Relaxed structures: Bi2Sb2Te3

In Bi2Sb2Te3, one Bi atom in 8 was replaced by As or Pb. All runs used one cell of 28 atoms, in which the atoms and the lattice relaxed.

Bi2Sb2Te3 (R-3m), relaxed in HISS (our DFT code):
{"group": "R-3m", "cell": {"a": 4.355, "c": 42.965}, "sites": [["Bi", "6c", 0, 0, 0.1475], ["Sb", "6c", 0, 0, 0.2884], ["Te", "3a", 0, 0, 0], ["Te", "6c", 0, 0, 0.4163]]}

As substituting for Bi in Bi2Sb2Te3 (R-3m), 1 in 8, relaxed in r2SCAN (our DFT code):
{"group": "R3m", "cell": {"a": 8.719, "c": 43.284}, "sites": [["As", "3a", 0, 0, 0.6516], ["Bi", "3a", 0, 0, 0.3523], ["Bi", "9b", 0.0139, 0.507, 0.3512], ["Bi", "9b", 0.1675, 0.335, 0.9797], ["Sb", "3a", 0, 0, 0.2135], ["Sb", "3a", 0, 0, 0.7891], ["Sb", "9b", 0, 0.5, 0.2117], ["Sb", "9b", 0.0001, 0.5001, 0.788], ["Te", "3a", 0, 0, 0.0824], ["Te", "3a", 0, 0, 0.4998], ["Te", "3a", 0, 0, 0.9169], ["Te", "9b", 0.167, 0.3341, 0.4164], ["Te", "9b", 0.1671, 0.3341, 0.8334], ["Te", "9b", 0.168, 0.336, 0.2509]]}

As substituting for Bi in Bi2Sb2Te3 (R-3m), 1 in 8, relaxed in PBEsol (our DFT code):
{"group": "R3m", "cell": {"a": 8.677, "c": 40.891}, "sites": [["As", "3a", 0, 0, 0.6493], ["Bi", "3a", 0, 0, 0.3541], ["Bi", "9b", 0.0157, 0.5078, 0.3522], ["Bi", "9b", 0.1675, 0.335, 0.9784], ["Sb", "3a", 0, 0, 0.2156], ["Sb", "3a", 0, 0, 0.7877], ["Sb", "9b", 0.001, 0.5005, 0.2134], ["Sb", "9b", 0.0014, 0.5007, 0.7864], ["Te", "3a", 0, 0, 0.0782], ["Te", "3a", 0, 0, 0.4996], ["Te", "3a", 0, 0, 0.9207], ["Te", "9b", 0.1674, 0.3348, 0.4125], ["Te", "9b", 0.1677, 0.3354, 0.8335], ["Te", "9b", 0.1692, 0.3385, 0.2551]]}

As substituting for Bi in Bi2Sb2Te3 (R-3m), 1 in 8, relaxed in HISS (our DFT code):
{"group": "R3m", "cell": {"a": 8.646, "c": 43.038}, "sites": [["As", "3a", 0, 0, 0.3482], ["Bi", "3a", 0, 0, 0.6477], ["Bi", "9b", 0.002, 0.501, 0.3534], ["Bi", "9b", 0.1735, 0.3469, 0.9822], ["Sb", "3a", 0, 0, 0.2101], ["Sb", "3a", 0, 0, 0.7857], ["Sb", "9b", 0.0007, 0.5004, 0.7885], ["Sb", "9b", 0.0007, 0.5004, 0.2123], ["Te", "3a", 0, 0, 0.0836], ["Te", "3a", 0, 0, 0.5003], ["Te", "3a", 0, 0, 0.9172], ["Te", "9b", 0.0005, 0.5002, 0.9166], ["Te", "9b", 0.0025, 0.5013, 0.0828], ["Te", "9b", 0.1667, 0.3334, 0.8332]]}

As substituting for Bi in Bi2Sb2Te3 (R-3m), 1 in 8, relaxed in LDA (CP2K):
{"group": "R3m", "cell": {"a": 8.656, "c": 40.813}, "sites": [["As", "3a", 0, 0, 0.6491], ["Bi", "3a", 0, 0, 0.3536], ["Bi", "9b", 0.0159, 0.5079, 0.3516], ["Bi", "9b", 0.1675, 0.335, 0.979], ["Sb", "3a", 0, 0, 0.216], ["Sb", "3a", 0, 0, 0.7877], ["Sb", "9b", 0.0009, 0.5004, 0.2135], ["Sb", "9b", 0.0015, 0.5008, 0.7862], ["Te", "3a", 0, 0, 0.0778], ["Te", "3a", 0, 0, 0.4997], ["Te", "3a", 0, 0, 0.9209], ["Te", "9b", 0.1674, 0.3348, 0.4124], ["Te", "9b", 0.1678, 0.3355, 0.8336], ["Te", "9b", 0.1695, 0.339, 0.2554]]}

Pb substituting for Bi in Bi2Sb2Te3 (R-3m), 1 in 8, relaxed in r2SCAN (our DFT code) (doubtful):
{"group": "R3m", "cell": {"a": 8.738, "c": 43.385}, "sites": [["Bi", "3a", 0, 0, 0.1466], ["Bi", "9b", 0.1682, 0.3364, 0.1849], ["Bi", "9b", 0.1705, 0.341, 0.4802], ["Pb", "3a", 0, 0, 0.8564], ["Sb", "3a", 0, 0, 0.2869], ["Sb", "3a", 0, 0, 0.7103], ["Sb", "9b", 0.1668, 0.3336, 0.622], ["Sb", "9b", 0.1675, 0.335, 0.0459], ["Te", "3a", 0, 0, 0.0003], ["Te", "3a", 0, 0, 0.4187], ["Te", "3a", 0, 0, 0.5834], ["Te", "9b", 0.0001, 0.5001, 0.9998], ["Te", "9b", 0.0006, 0.5003, 0.4168], ["Te", "9b", 0.001, 0.5005, 0.5828]]}

Pb substituting for Bi in Bi2Sb2Te3 (R-3m), 1 in 8, relaxed in PBEsol (our DFT code):
{"group": "R3m", "cell": {"a": 8.722, "c": 40.839}, "sites": [["Bi", "3a", 0, 0, 0.3544], ["Bi", "9b", 0.0032, 0.5016, 0.6467], ["Bi", "9b", 0.0051, 0.5025, 0.3544], ["Pb", "3a", 0, 0, 0.643], ["Sb", "3a", 0, 0, 0.214], ["Sb", "3a", 0, 0, 0.7878], ["Sb", "9b", 0.0012, 0.5006, 0.2129], ["Sb", "9b", 0.0022, 0.5011, 0.7861], ["Te", "3a", 0, 0, 0.0769], ["Te", "3a", 0, 0, 0.4996], ["Te", "3a", 0, 0, 0.9206], ["Te", "9b", 0.1668, 0.3337, 0.4129], ["Te", "9b", 0.1676, 0.3353, 0.8337], ["Te", "9b", 0.1677, 0.3353, 0.2544]]}

Pb substituting for Bi in Bi2Sb2Te3 (R-3m), 1 in 8, relaxed in LDA (CP2K):
{"group": "R3m", "cell": {"a": 8.698, "c": 40.753}, "sites": [["Bi", "3a", 0, 0, 0.1462], ["Bi", "9b", 0.1679, 0.3359, 0.1862], ["Bi", "9b", 0.1698, 0.3396, 0.48], ["Pb", "3a", 0, 0, 0.8557], ["Sb", "3a", 0, 0, 0.285], ["Sb", "3a", 0, 0, 0.7121], ["Sb", "9b", 0.1673, 0.3345, 0.6202], ["Sb", "9b", 0.1678, 0.3356, 0.0475], ["Te", "3a", 0, 0, 0.0003], ["Te", "3a", 0, 0, 0.4229], ["Te", "3a", 0, 0, 0.5792], ["Te", "9b", 0.001, 0.5005, 0.4207], ["Te", "9b", 0.0019, 0.501, 0.9997], ["Te", "9b", 0.0032, 0.5016, 0.5785]]}
